Orthorhombic ZnSnSCl2 from first principles

ZnSnSCl2 was built from CdSnSCl2 (Cmcm) by replacing Cd by Zn.

VASP relaxed the cell in r2SCAN+rVV10, with PBE PAW potentials (S, Cl, Zn, Sn_d), a 450 eV cutoff, Gaussian smearing of 0.02 eV. That geometry also served for G0W0@r2SCAN (VASP) and the hybrid DSH (VASP). A copy was also relaxed with rev-vdW-DF2 (VASP).

Computing times, on virtual CPUs of a shared Intel Xeon server
Method | k-points | One run
r2SCAN+rVV10 (VASP) | 7×7×3 | 4.9 min on 16 CPUs
rev-vdW-DF2 (VASP) | 7×7×3 | 4 min on 8 CPUs
r2SCAN (VASP) | 7×7×3 | 15 min on 2 CPUs
MS-B86bl (VASP) | 7×7×3 | 8.9 min on 4 CPUs
DSH (VASP) | 4×4×2 | 17 min on 16 CPUs
HSE06 (VASP) | 4×4×2 | 16 min on 16 CPUs
G0W0@r2SCAN (VASP) | 3×3×1 | 10 min on 16 CPUs
evGW0@r2SCAN (VASP) | 3×3×1 | 31 min on 16 CPUs
G0W0+BSE (VASP) | 7×7×3 | 70 min on 16 CPUs
One run is the wall time to compute the 10-atom cell from scratch, at fixed geometry with those k-points, plus any analysis of its bands, orbitals and charges, which differs between methods. One run of DSH (VASP) leaves out the run for its permittivity. The time of a method with +BSE in its name includes its semilocal bands and screening, but not the run whose gap it borrows.

The G0W0@r2SCAN k-mesh misses a band edge, which was reached by a step of 0.16 eV along the r2SCAN+rVV10 bands. The formation energy's elemental references include the S8 molecule. DSH is the doubly screened hybrid on PBE, with full exact exchange at short range, a share 1/ε∞ at long range, and a range that follows from the valence electrons' density. By the cell's electronic permittivity in PBEsol, 1/ε∞ is 16.7%.

The crystal is orthorhombic (Cmcm). Its primitive cell in POSCAR format:
ZnSnSCl2
1.0
1.9016 -6.4419 0
1.9016 6.4419 0
0 0 9.1185
S Cl Zn Sn
2 4 2 2
Direct
0.0561 0.9439 0.25
0.9439 0.0561 0.75
0.6305 0.3695 0.5468
0.3695 0.6305 0.4532
0.3695 0.6305 0.0468
0.6305 0.3695 0.9532
0 0 0
0 0 0.5
0.6972 0.3028 0.25
0.3028 0.6972 0.75

Zn has 4 Cl at 2.57 and 2 S at 2.39 Å; Sn has 2 Cl at 2.84 and 2 S at 2.63 Å.

Property | r2SCAN+rVV10 | G0W0@r2SCAN | rev-vdW-DF2 | DSH
Band gap (eV) | 2.53 | 3.62 | 2.13 | 3.54
Formation energy (eV/atom) | −1.056 | n/a | −0.996 | n/a
Volume per atom (Å³) | 22.34 | n/a | 22.42 | n/a
Harmonic-mean electron mass (m_e) | 0.643 | n/a | 0.836 | n/a
Harmonic-mean hole mass (m_e) | 1.76 | n/a | 1.43 | n/a

In r2SCAN+rVV10 the gap is indirect; the valence edge is mainly S p, Sn s and Cl p. The self-consistent evGW0@r2SCAN in the program VASP gives a band gap of 3.77 eV. Excitons were added by the Bethe-Salpeter equation (G0W0+BSE, in VASP), on r2SCAN bands moved rigidly to the gap of G0W0@r2SCAN. In tests, such excitons' binding energies lay 10 to 90% above those of published calculations. The ions are held still. In a polar crystal their screening weakens the real binding, at times severalfold if it is well under 1 eV. The equation's k-mesh and limited bands can put its refractive index 5% off, or 10% near the absorption edge. Too narrow a borrowed gap puts the excitons too low by as much, and an index too high. In G0W0+BSE, the lowest direct exciton's binding energy is 0.39 eV and the mean refractive index at 589 nm is 2.47. The binding energy counts from the smallest direct gap, and that exciton is dark or weak.